Crystal record: Ga2CO (P-4m2)

Ga2CO was modelled from Al2CO (P-4m2) by replacing Al by Ga.

The geometry is from r2SCAN (VASP, 520 eV cutoff) under symmetry constraints. Single-point runs followed with the hybrid HSE06 (VASP). Values from PBEsol (VASP) follow a separate relaxation.

Computing times, on virtual CPUs of a shared Intel Xeon server
Method | k-points | One run
r2SCAN (VASP) | 12×12×9 | not given
PBEsol (VASP) | 12×12×9 | not given
rSCAN (GPAW) | 12×12×9 | 3.4 min on 2 CPUs
TASK (VASP) | 12×12×9 | not given
HSE06 (VASP) | 12×12×8 | not given
PBE0-1/3 (VASP) | 7×7×5 | not given
RPA@r2SCAN (VASP) | n/a | not given
One run is the wall time to compute the 4-atom cell from scratch, at fixed geometry with those k-points, plus any analysis of its bands, orbitals and charges, which differs between methods. HSE06 (VASP) takes its exact exchange from every second k-point along each axis. The RPA's time for a cell covers about twenty starts of its program, on the primitive cell and several k-meshes, which count as one run.

The formation energy's elemental references include diamond-cubic C. For the thermal conductivity, force constants were fitted to randomly displaced supercells, with k-meshes of their own, for the phonons' Boltzmann equation with three-phonon, four-phonon and isotope scattering. The crystal is perfect, ordered and at its 0 K volume, and conduction and scattering by electrons are left out. With r2SCAN or PBEsol, half of about 90 measured crystals came within a fifth and nine in ten within a factor of 2, not counting the softest and most anharmonic, for which no value is given. Where no program gave Born charges under r2SCAN, PBEsol's were used, which in eleven tests changed a value by up to 4%. A learned potential lacks long-range dipole forces, and is typically 10 to 25% from DFT.

Tetragonal, P-4m2 (No. 115), with a = 3.346 Å, c = 4.341 Å
C 1a (0, 0, 0)
O 1c (1/2, 1/2, 1/2)
Ga 2g (0, 1/2, 0.229)

Method | Band gap (eV) | Formation energy (eV/atom) | Volume per atom (Å³) | Mean lattice thermal conductivity at 300 K (W/(m K))
r2SCAN | 1.10 | −0.733 | 12.15 | 28.4
HSE06 | 1.77 | n/a | n/a | n/a
PBEsol | 0.75 | −0.621 | 12.10 | 28.9

In r2SCAN the gap is indirect; the valence edge is mainly C p and Ga p; the conduction edge is mainly Ga p and Ga s. PBE0-1/3 typically makes a semiconductor's gap 1.1 eV too wide. The hybrid PBE0-1/3 in the program VASP disagrees on the band gap, giving 3.02 eV.

At 0 K, r2SCAN finds no imaginary vibration at the zone centre. The RPA's numerical error is about 5 meV per atom in a crystal with a clear gap and 15 in one without, or at times three times that, so it doesn't resolve smaller differences. In RPA@r2SCAN (VASP), at the r2SCAN geometry, this crystal's formation energy from the elements is −0.761 eV/atom.